Computed properties of Ga5P4As (Cm)

The starting structure is that of GaP (F-43m), with 1/5 of the P replaced by As in one ordered arrangement.

Method
Structure relaxed by PBEsol in our DFT code. Also run on that structure: the hybrid HSE06@PBE (GPAW). Relaxed separately: the machine-learned potential SevenNet-l3i5.

Computing times, on virtual CPUs of a shared Intel Xeon (Granite Rapids) server
Method | k-points | One run
PBEsol (our DFT code) | 6×6×6 | not given
GLLB-SC (GPAW) | 6×6×6 | 6.5 min on 2 CPUs
HSE06@PBE (GPAW) | 4×4×4 | 12 min on 2 CPUs
SevenNet-l3i5 | n/a | under 1 s on 1 CPU
One run is the wall time to compute the 10-atom cell from scratch, at fixed geometry with those k-points, plus any analysis of its bands, orbitals and charges, which differs between methods.

The HSE06@PBE k-mesh misses a band edge, which was reached by a step of 0.09 eV along the PBEsol bands. The formation energy's elemental references include orthorhombic P.

Structure
The crystal is monoclinic (Cm). Its primitive cell in extended XYZ format, in Å:
10
Lattice="0 -3.8789 0 -6.4258 1.9394 0.0019 -1.7501 1.9394 -8.2581" pbc="T T T"
P -6.437 1.939 -4.552
P -0.572 -1.939 -1.224
P -5.838 0 -7.807
P -2.914 1.939 -6.228
Ga -6.406 -1.939 -0.009
Ga -5.249 1.939 -6.592
Ga -2.316 0 -5.02
Ga -5.909 0 -3.311
Ga -2.898 -1.939 -1.58
As -3.509 0 -2.894

Stability
At 0 K, PBEsol finds no imaginary vibration at the zone centre.

Properties
Method | Band gap (eV) | Formation energy (eV/atom) | Volume per atom (Å³) | Bulk modulus (GPa)
PBEsol | 1.36 | −0.387 | 20.58 | 82
HSE06@PBE | 2.15 | n/a | n/a | n/a
SevenNet-l3i5 | n/a | −0.404 | 21.33 | 69

In PBEsol the gap is indirect; the valence edge is mainly P p and As p.

Experiment
The measured band gap is 2.2 eV at 300 K (quoted by Dudarev, 2023; on samples of about this composition whose sites are disordered), while HSE06@PBE gives 2.15 eV. The measured highest zone-centre phonon is 360 cm⁻¹ at 300 K (Chen, 1965; one of 2 reports; on samples of about this composition whose sites are disordered), while PBEsol gives 378 cm⁻¹.